Relaxed structures: Al2SeS

In a sheet of Al2SeS, a fraction x of the Al atoms was replaced by Ga. Every composition used one cell of 8 atoms with 4 of these sites, and the atoms and the in-plane lattice relaxed.

A sheet of Al3GaSe2S2, relaxed in PBE (GPAW):
8
Lattice="0 6.3985 0 -3.6943 0 0 0 0 17.7898" pbc="T T F"
S -1.847 3.202 6.478
S 0 6.398 6.488
Al 0 4.272 7.446
Ga -1.847 1.056 7.609
Al 0 4.25 10.039
Al -1.847 1.083 10.141
Se -1.847 3.219 11.299
Se 0 6.381 11.286

A sheet of AlGaSeS, relaxed in PBE (GPAW):
8
Lattice="0 6.4295 0 -3.7084 0 0 0 0 17.7532" pbc="T T F"
S 0 0.009 6.49
S -1.854 3.211 6.489
Al 0 4.306 7.388
Ga -1.854 1.047 7.65
Ga 0 4.26 9.919
Al -1.854 1.095 10.183
Se -1.854 3.251 11.259
Se 0 6.397 11.264

A sheet of AlGa3Se2S2, relaxed in PBE (GPAW):
8
Lattice="0 6.4434 0 -3.7206 0 0 0 0 17.7166" pbc="T T F"
S -1.86 3.236 6.464
S 0 6.431 6.462
Ga -1.86 1.085 7.47
Ga 0 4.285 7.578
Ga -1.86 1.061 9.953
Al 0 4.305 10.103
Se 0 0.013 11.231
Se -1.86 3.21 11.238
